Relaxed structures: Ba3Bi2

In Ba3Bi2, a fraction x of the Ba atoms was replaced by Ca. Every composition used one cell of 5 atoms with 3 of these sites, and the atoms and the lattice relaxed.

Ba3Bi2 (P-3m1), relaxed in PBEsol (VASP):
{"group": "P-3m1", "cell": {"a": 5.931, "c": 7.323}, "sites": [["Ba", "1a", 0, 0, 0], ["Ba", "2d", "1/3", "2/3", 0.3026], ["Bi", "2d", "1/3", "2/3", 0.7907]]}

Ba3Bi2 (P-3m1), relaxed in PBEsol+D3(BJ) (our DFT code):
{"group": "P-3m1", "cell": {"a": 5.845, "c": 7.167}, "sites": [["Ba", "1a", 0, 0, 0], ["Ba", "2d", "1/3", "2/3", 0.3023], ["Bi", "2d", "1/3", "2/3", 0.7909]]}

Ba3Bi2 (P-3m1), relaxed in HISS (our DFT code):
{"group": "P-3m1", "cell": {"a": 5.981, "c": 7.528}, "sites": [["Ba", "1a", 0, 0, 0], ["Ba", "2d", "1/3", "2/3", 0.3053], ["Bi", "2d", "1/3", "2/3", 0.7875]]}

Ba2CaBi2 (P-3m1), relaxed in PBEsol+D3(BJ) (our DFT code):
{"group": "P-3m1", "cell": {"a": 5.611, "c": 7.189}, "sites": [["Ba", "2d", "1/3", "2/3", 0.3082], ["Bi", "2d", "1/3", "2/3", 0.8087], ["Ca", "1a", 0, 0, 0]]}

Ba2CaBi2 (P-3m1), relaxed in r2SCAN (our DFT code):
{"group": "P-3m1", "cell": {"a": 5.786, "c": 7.479}, "sites": [["Ba", "2d", "1/3", "2/3", 0.3023], ["Bi", "2d", "1/3", "2/3", 0.8027], ["Ca", "1a", 0, 0, 0]]}

Ba2CaBi2 (P-3m1), relaxed in HSE06 (our DFT code):
{"group": "P-3m1", "cell": {"a": 5.777, "c": 7.472}, "sites": [["Ba", "2d", "1/3", "2/3", 0.3022], ["Bi", "2d", "1/3", "2/3", 0.8037], ["Ca", "1a", 0, 0, 0]]}

Ba2CaBi2 (P-3m1), relaxed in HISS (our DFT code):
{"group": "P-3m1", "cell": {"a": 5.776, "c": 7.469}, "sites": [["Ba", "2d", "1/3", "2/3", 0.3019], ["Bi", "2d", "1/3", "2/3", 0.8023], ["Ca", "1a", 0, 0, 0]]}

BaCa2Bi2 (P-3m1), relaxed in PBEsol (VASP):
{"group": "P-3m1", "cell": {"a": 5.227, "c": 8.3}, "sites": [["Ba", "1a", 0, 0, 0], ["Bi", "2d", "1/3", "2/3", 0.7555], ["Ca", "2d", "1/3", "2/3", 0.3618]]}

BaCa2Bi2 (P-3m1), relaxed in PBEsol+D3(BJ) (our DFT code):
{"group": "P-3m1", "cell": {"a": 5.164, "c": 8.084}, "sites": [["Ba", "1a", 0, 0, 0], ["Bi", "2d", "1/3", "2/3", 0.7583], ["Ca", "2d", "1/3", "2/3", 0.3605]]}

BaCa2Bi2 (P-3m1), relaxed in HISS (our DFT code):
{"group": "P-3m1", "cell": {"a": 5.27, "c": 8.485}, "sites": [["Ba", "1a", 0, 0, 0], ["Bi", "2d", "1/3", "2/3", 0.752], ["Ca", "2d", "1/3", "2/3", 0.3626]]}

Ca3Bi2 (P-3m1), relaxed in PBEsol+D3(BJ) (our DFT code):
{"group": "P-3m1", "cell": {"a": 5.249, "c": 6.689}, "sites": [["Bi", "2d", "1/3", "2/3", 0.7907], ["Ca", "1a", 0, 0, 0], ["Ca", "2d", "1/3", "2/3", 0.3166]]}

Ca3Bi2 (P-3m1), relaxed in HISS (our DFT code) (doubtful: it relaxed to a cell whose proportions differ from the given one's by over 8%):
{"group": "P-3m1", "cell": {"a": 5.193, "c": 7.719}, "sites": [["Bi", "2d", "1/3", "2/3", 0.7766], ["Ca", "1a", 0, 0, 0], ["Ca", "2d", "1/3", "2/3", 0.3438]]}
